Hexagonal La5As3 from first principles

La5As3 was built from La5Sb3 (P63/mcm) by replacing Sb by As.

How was it computed?
PBEsol: plane-wave DFT (VASP), gave the structure
SevenNet-0: machine-learned potential, relaxed for itself

Computing times, on virtual CPUs of a shared Intel Xeon server
Method | k-points | One run
PBEsol (VASP) | 4×4×5 | 3.4 min on 6 CPUs
SCAN (VASP) | 4×4×5 | 14 min on 2 CPUs
SevenNet-0 | n/a | under 1 s on 1 CPU
One run is the wall time to compute the 16-atom cell from scratch, at fixed geometry with those k-points, plus any analysis of its bands, orbitals and charges, which differs between methods.

The density of states is a broadened average over interpolated bands, and can be 20% or more from the value at the Fermi level itself.

Where are the atoms?
Hexagonal, P63/mcm (No. 193), with a = 8.969 Å, c = 6.335 Å
As 6g (0, 0.6204, 1/4)
La 4d (1/3, 2/3, 0), 6g (0, 0.2611, 1/4)

What does the calculation predict?
Property | Method and value
Formation energy (eV/atom) | PBEsol gives −1.137, SevenNet-0 gives −1.108
Volume per atom (Å³) | PBEsol gives 27.59, SevenNet-0 gives 29.15
Density of states within 0.4 eV of E_F (states/eV per atom) | PBEsol gives 0.98

It has no band gap in PBEsol, and the states at the Fermi level are mainly La d.

What is known of its stability?
At 0 K, SevenNet-0 finds it unstable, with imaginary vibration at the zone centre (down to 28i cm⁻¹).